Relaxed structures: TiNb3C2N2

In TiNb3C2N2, every Ti atom was replaced by V, Zr or Mo. Each began in the structure of TiNb3C2N2, and the atoms and the lattice relaxed within its symmetry.

TiNb3C2N2 (P4/mmm), relaxed in PBEsol (our DFT code):
{"group": "P4/mmm", "cell": {"a": 4.372, "c": 4.39}, "sites": [["C", "2e", 0, 0.5, 0.5], ["N", "1a", 0, 0, 0], ["N", "1c", 0.5, 0.5, 0], ["Nb", "1b", 0, 0, 0.5], ["Nb", "2f", 0, 0.5, 0], ["Ti", "1d", 0.5, 0.5, 0.5]]}

TiNb3C2N2 (P4/mmm), relaxed in r2SCAN+SOC (our DFT code):
{"group": "P4/mmm", "cell": {"a": 4.404, "c": 4.42}, "sites": [["C", "2e", 0, 0.5, 0.5], ["N", "1a", 0, 0, 0], ["N", "1c", 0.5, 0.5, 0], ["Nb", "1b", 0, 0, 0.5], ["Nb", "2f", 0, 0.5, 0], ["Ti", "1d", 0.5, 0.5, 0.5]]}

TiNb3C2N2 (P4/mmm), relaxed in r2SCAN-L (VASP):
{"group": "P4/mmm", "cell": {"a": 4.411, "c": 4.425}, "sites": [["C", "2e", 0, 0.5, 0.5], ["N", "1a", 0, 0, 0], ["N", "1c", 0.5, 0.5, 0], ["Nb", "1b", 0, 0, 0.5], ["Nb", "2f", 0, 0.5, 0], ["Ti", "1d", 0.5, 0.5, 0.5]]}

TiNb3C2N2 (P4/mmm), relaxed in HSE06 (our DFT code):
{"group": "P4/mmm", "cell": {"a": 4.38, "c": 4.38}, "sites": [["C", "2e", 0, 0.5, 0.5], ["N", "1a", 0, 0, 0], ["N", "1c", 0.5, 0.5, 0], ["Nb", "1b", 0, 0, 0.5], ["Nb", "2f", 0, 0.5, 0], ["Ti", "1d", 0.5, 0.5, 0.5]]}

VNb3C2N2 (P4/mmm), relaxed in PBEsol (our DFT code):
{"group": "P4/mmm", "cell": {"a": 4.339, "c": 4.373}, "sites": [["C", "2e", 0, 0.5, 0.5], ["N", "1a", 0, 0, 0], ["N", "1c", 0.5, 0.5, 0], ["Nb", "1b", 0, 0, 0.5], ["Nb", "2f", 0, 0.5, 0], ["V", "1d", 0.5, 0.5, 0.5]]}

VNb3C2N2 (P4/mmm), relaxed in r2SCAN+SOC (our DFT code):
{"group": "P4/mmm", "cell": {"a": 4.368, "c": 4.405}, "sites": [["C", "2e", 0, 0.5, 0.5], ["N", "1a", 0, 0, 0], ["N", "1c", 0.5, 0.5, 0], ["Nb", "1b", 0, 0, 0.5], ["Nb", "2f", 0, 0.5, 0], ["V", "1d", 0.5, 0.5, 0.5]]}

VNb3C2N2 (P4/mmm), relaxed in r2SCAN-L (VASP):
{"group": "P4/mmm", "cell": {"a": 4.377, "c": 4.412}, "sites": [["C", "2e", 0, 0.5, 0.5], ["N", "1a", 0, 0, 0], ["N", "1c", 0.5, 0.5, 0], ["Nb", "1b", 0, 0, 0.5], ["Nb", "2f", 0, 0.5, 0], ["V", "1d", 0.5, 0.5, 0.5]]}

VNb3C2N2 (P4/mmm), relaxed in HSE06 (our DFT code):
{"group": "P4/mmm", "cell": {"a": 4.327, "c": 4.396}, "sites": [["C", "2e", 0, 0.5, 0.5], ["N", "1a", 0, 0, 0], ["N", "1c", 0.5, 0.5, 0], ["Nb", "1b", 0, 0, 0.5], ["Nb", "2f", 0, 0.5, 0], ["V", "1d", 0.5, 0.5, 0.5]]}

ZrNb3C2N2 (P4/mmm), relaxed in PBEsol (our DFT code):
{"group": "P4/mmm", "cell": {"a": 4.469, "c": 4.451}, "sites": [["C", "2e", 0, 0.5, 0.5], ["N", "1a", 0, 0, 0], ["N", "1c", 0.5, 0.5, 0], ["Nb", "1b", 0, 0, 0.5], ["Nb", "2f", 0, 0.5, 0], ["Zr", "1d", 0.5, 0.5, 0.5]]}

ZrNb3C2N2 (P4/mmm), relaxed in r2SCAN+SOC (our DFT code):
{"group": "P4/mmm", "cell": {"a": 4.504, "c": 4.48}, "sites": [["C", "2e", 0, 0.5, 0.5], ["N", "1a", 0, 0, 0], ["N", "1c", 0.5, 0.5, 0], ["Nb", "1b", 0, 0, 0.5], ["Nb", "2f", 0, 0.5, 0], ["Zr", "1d", 0.5, 0.5, 0.5]]}

ZrNb3C2N2 (P4/mmm), relaxed in r2SCAN-L (VASP):
{"group": "P4/mmm", "cell": {"a": 4.511, "c": 4.486}, "sites": [["C", "2e", 0, 0.5, 0.5], ["N", "1a", 0, 0, 0], ["N", "1c", 0.5, 0.5, 0], ["Nb", "1b", 0, 0, 0.5], ["Nb", "2f", 0, 0.5, 0], ["Zr", "1d", 0.5, 0.5, 0.5]]}

ZrNb3C2N2 (P4/mmm), relaxed in HSE06 (our DFT code):
{"group": "P4/mmm", "cell": {"a": 4.476, "c": 4.447}, "sites": [["C", "2e", 0, 0.5, 0.5], ["N", "1a", 0, 0, 0], ["N", "1c", 0.5, 0.5, 0], ["Nb", "1b", 0, 0, 0.5], ["Nb", "2f", 0, 0.5, 0], ["Zr", "1d", 0.5, 0.5, 0.5]]}

MoNb3C2N2 (P4/mmm), unstable to distortion according to a learned potential, relaxed in PBEsol (our DFT code):
{"group": "P4/mmm", "cell": {"a": 4.374, "c": 4.414}, "sites": [["C", "2e", 0, 0.5, 0.5], ["Mo", "1d", 0.5, 0.5, 0.5], ["N", "1a", 0, 0, 0], ["N", "1c", 0.5, 0.5, 0], ["Nb", "1b", 0, 0, 0.5], ["Nb", "2f", 0, 0.5, 0]]}

MoNb3C2N2 (P4/mmm), unstable to distortion according to a learned potential, relaxed in r2SCAN+SOC (our DFT code):
{"group": "P4/mmm", "cell": {"a": 4.403, "c": 4.446}, "sites": [["C", "2e", 0, 0.5, 0.5], ["Mo", "1d", 0.5, 0.5, 0.5], ["N", "1a", 0, 0, 0], ["N", "1c", 0.5, 0.5, 0], ["Nb", "1b", 0, 0, 0.5], ["Nb", "2f", 0, 0.5, 0]]}

MoNb3C2N2 (P4/mmm), unstable to distortion according to a learned potential, relaxed in r2SCAN-L (VASP):
{"group": "P4/mmm", "cell": {"a": 4.414, "c": 4.456}, "sites": [["C", "2e", 0, 0.5, 0.5], ["Mo", "1d", 0.5, 0.5, 0.5], ["N", "1a", 0, 0, 0], ["N", "1c", 0.5, 0.5, 0], ["Nb", "1b", 0, 0, 0.5], ["Nb", "2f", 0, 0.5, 0]]}

MoNb3C2N2 (P4/mmm), unstable to distortion according to a learned potential, relaxed in HSE06 (our DFT code):
{"group": "P4/mmm", "cell": {"a": 4.373, "c": 4.417}, "sites": [["C", "2e", 0, 0.5, 0.5], ["Mo", "1d", 0.5, 0.5, 0.5], ["N", "1a", 0, 0, 0], ["N", "1c", 0.5, 0.5, 0], ["Nb", "1b", 0, 0, 0.5], ["Nb", "2f", 0, 0.5, 0]]}

ZrNb3C2N2 (P4/mmm), held on the lattice of TiNb3C2N2, relaxed in r2SCAN (our DFT code):
{"group": "P4/mmm", "cell": {"a": 4.404, "c": 4.419}, "sites": [["C", "2e", 0, 0.5, 0.5], ["N", "1a", 0, 0, 0], ["N", "1c", 0.5, 0.5, 0], ["Nb", "1b", 0, 0, 0.5], ["Nb", "2f", 0, 0.5, 0], ["Zr", "1d", 0.5, 0.5, 0.5]]}

ZrNb3C2N2 (P4/mmm), held on the lattice of TiNb3C2N2, relaxed in PBEsol (our DFT code):
{"group": "P4/mmm", "cell": {"a": 4.372, "c": 4.39}, "sites": [["C", "2e", 0, 0.5, 0.5], ["N", "1a", 0, 0, 0], ["N", "1c", 0.5, 0.5, 0], ["Nb", "1b", 0, 0, 0.5], ["Nb", "2f", 0, 0.5, 0], ["Zr", "1d", 0.5, 0.5, 0.5]]}

ZrNb3C2N2 (P4/mmm), held on the lattice of TiNb3C2N2, relaxed in r2SCAN+SOC (our DFT code):
{"group": "P4/mmm", "cell": {"a": 4.404, "c": 4.42}, "sites": [["C", "2e", 0, 0.5, 0.5], ["N", "1a", 0, 0, 0], ["N", "1c", 0.5, 0.5, 0], ["Nb", "1b", 0, 0, 0.5], ["Nb", "2f", 0, 0.5, 0], ["Zr", "1d", 0.5, 0.5, 0.5]]}

ZrNb3C2N2 (P4/mmm), held on the lattice of TiNb3C2N2, relaxed in r2SCAN-L (VASP):
{"group": "P4/mmm", "cell": {"a": 4.411, "c": 4.425}, "sites": [["C", "2e", 0, 0.5, 0.5], ["N", "1a", 0, 0, 0], ["N", "1c", 0.5, 0.5, 0], ["Nb", "1b", 0, 0, 0.5], ["Nb", "2f", 0, 0.5, 0], ["Zr", "1d", 0.5, 0.5, 0.5]]}

ZrNb3C2N2 (P4/mmm), held on the lattice of TiNb3C2N2, relaxed in HSE06 (our DFT code):
{"group": "P4/mmm", "cell": {"a": 4.38, "c": 4.381}, "sites": [["C", "2e", 0, 0.5, 0.5], ["N", "1a", 0, 0, 0], ["N", "1c", 0.5, 0.5, 0], ["Nb", "1b", 0, 0, 0.5], ["Nb", "2f", 0, 0.5, 0], ["Zr", "1d", 0.5, 0.5, 0.5]]}
